Relaxed structures: MgPd7Te2

In MgPd7Te2, one Te atom in 6 was replaced by S, Br or I. All runs used one cell of 30 atoms, in which the atoms and the lattice relaxed.

MgPd7Te2 (Fmmm), relaxed in r2SCAN:
{"group": "Fmmm", "cell": {"a": 5.672, "b": 5.675, "c": 22.211}, "sites": [["Mg", "4a", 0, 0, 0], ["Pd", "4b", 0, 0, 0.5], ["Pd", "8f", 0.25, 0.25, 0.25], ["Pd", "16j", 0.25, 0.25, 0.0866], ["Te", "8i", 0, 0, 0.3343]]}

MgPd7Te2 (Fmmm), relaxed in PBEsol:
{"group": "Fmmm", "cell": {"a": 5.605, "b": 5.607, "c": 22.176}, "sites": [["Mg", "4a", 0, 0, 0], ["Pd", "4b", 0, 0, 0.5], ["Pd", "8f", 0.25, 0.25, 0.25], ["Pd", "16j", 0.25, 0.25, 0.087], ["Te", "8i", 0, 0, 0.3341]]}

S substituting for Te in MgPd7Te2 (Fmmm), 1 in 6, relaxed in r2SCAN:
{"group": "Fmm2", "cell": {"a": 5.688, "b": 17.068, "c": 21.649}, "sites": [["Mg", "4a", 0, 0, 0.996], ["Mg", "8c", 0, 0.1652, 0.4993], ["Pd", "4a", 0, 0, 0.4976], ["Pd", "8b", 0.25, 0.25, 0.0879], ["Pd", "8b", 0.25, 0.25, 0.2452], ["Pd", "8b", 0.25, 0.25, 0.4143], ["Pd", "8c", 0, 0.1634, 0.9986], ["Pd", "16e", 0.2429, 0.081, 0.2583], ["Pd", "16e", 0.2455, 0.0819, 0.4066], ["Pd", "16e", 0.2474, 0.0817, 0.5867], ["S", "4a", 0, 0, 0.3394], ["Te", "4a", 0, 0, 0.6711], ["Te", "8c", 0, 0.1611, 0.1664], ["Te", "8c", 0, 0.1712, 0.8329]]}

S substituting for Te in MgPd7Te2 (Fmmm), 1 in 6, relaxed in PBEsol:
{"group": "Fmm2", "cell": {"a": 5.627, "b": 16.888, "c": 21.526}, "sites": [["Mg", "4a", 0, 0, 0.9946], ["Mg", "8c", 0, 0.1653, 0.4998], ["Pd", "4a", 0, 0, 0.496], ["Pd", "8b", 0.25, 0.25, 0.0904], ["Pd", "8b", 0.25, 0.25, 0.2416], ["Pd", "8b", 0.25, 0.25, 0.4151], ["Pd", "8c", 0, 0.1635, 0.9991], ["Pd", "16e", 0.2429, 0.0808, 0.2613], ["Pd", "16e", 0.2464, 0.0825, 0.4044], ["Pd", "16e", 0.2465, 0.081, 0.5864], ["S", "4a", 0, 0, 0.3397], ["Te", "4a", 0, 0, 0.6722], ["Te", "8c", 0, 0.1572, 0.1668], ["Te", "8c", 0, 0.1754, 0.8319]]}

Br substituting for Te in MgPd7Te2 (Fmmm), 1 in 6, relaxed in r2SCAN:
{"group": "Fmm2", "cell": {"a": 5.664, "b": 17.015, "c": 22.311}, "sites": [["Br", "4a", 0, 0, 0.335], ["Mg", "4a", 0, 0, 0.0028], ["Mg", "8c", 0, 0.1687, 0.4987], ["Pd", "4a", 0, 0, 0.5042], ["Pd", "8b", 0.25, 0.25, 0.0852], ["Pd", "8b", 0.25, 0.25, 0.2606], ["Pd", "8b", 0.25, 0.25, 0.4075], ["Pd", "8c", 0, 0.1684, 0.9993], ["Pd", "16e", 0.2448, 0.0855, 0.7404], ["Pd", "16e", 0.2477, 0.0855, 0.0883], ["Pd", "16e", 0.2483, 0.0824, 0.4181], ["Te", "4a", 0, 0, 0.663], ["Te", "8c", 0, 0.1563, 0.8351], ["Te", "8c", 0, 0.173, 0.1676]]}

Br substituting for Te in MgPd7Te2 (Fmmm), 1 in 6, relaxed in PBEsol:
{"group": "Fmm2", "cell": {"a": 5.603, "b": 16.823, "c": 22.184}, "sites": [["Br", "4a", 0, 0, 0.3354], ["Mg", "4a", 0, 0, 0.003], ["Mg", "8c", 0, 0.1685, 0.4984], ["Pd", "4a", 0, 0, 0.5042], ["Pd", "8b", 0.25, 0.25, 0.0854], ["Pd", "8b", 0.25, 0.25, 0.2605], ["Pd", "8b", 0.25, 0.25, 0.4065], ["Pd", "8c", 0, 0.168, 0.9989], ["Pd", "16e", 0.2471, 0.0847, 0.7413], ["Pd", "16e", 0.2476, 0.0857, 0.089], ["Pd", "16e", 0.2477, 0.082, 0.4171], ["Te", "4a", 0, 0, 0.6633], ["Te", "8c", 0, 0.1553, 0.8345], ["Te", "8c", 0, 0.174, 0.1682]]}

I substituting for Te in MgPd7Te2 (Fmmm), 1 in 6, relaxed in r2SCAN:
{"group": "Fmm2", "cell": {"a": 5.676, "b": 17.078, "c": 22.341}, "sites": [["I", "4a", 0, 0, 0.3331], ["Mg", "4a", 0, 0, 0.0029], ["Mg", "8c", 0, 0.1682, 0.4995], ["Pd", "4a", 0, 0, 0.5036], ["Pd", "8b", 0.25, 0.25, 0.0854], ["Pd", "8b", 0.25, 0.25, 0.2586], ["Pd", "8b", 0.25, 0.25, 0.4096], ["Pd", "8c", 0, 0.1685, 0.9999], ["Pd", "16e", 0.2447, 0.0856, 0.7409], ["Pd", "16e", 0.2478, 0.0852, 0.0878], ["Pd", "16e", 0.25, 0.0829, 0.9182], ["Te", "4a", 0, 0, 0.6627], ["Te", "8c", 0, 0.1599, 0.8354], ["Te", "8c", 0, 0.1723, 0.1668]]}

I substituting for Te in MgPd7Te2 (Fmmm), 1 in 6, relaxed in PBEsol:
{"group": "Fmm2", "cell": {"a": 5.613, "b": 16.853, "c": 22.26}, "sites": [["I", "4a", 0, 0, 0.3334], ["Mg", "4a", 0, 0, 0.0028], ["Mg", "8c", 0, 0.1679, 0.4994], ["Pd", "4a", 0, 0, 0.5033], ["Pd", "8b", 0.25, 0.25, 0.0857], ["Pd", "8b", 0.25, 0.25, 0.2575], ["Pd", "8b", 0.25, 0.25, 0.4093], ["Pd", "8c", 0, 0.1679, 0.9997], ["Pd", "16e", 0.2467, 0.0847, 0.7424], ["Pd", "16e", 0.248, 0.0851, 0.0882], ["Pd", "16e", 0.2498, 0.0828, 0.4169], ["Te", "4a", 0, 0, 0.6632], ["Te", "8c", 0, 0.1598, 0.8348], ["Te", "8c", 0, 0.1724, 0.1671]]}
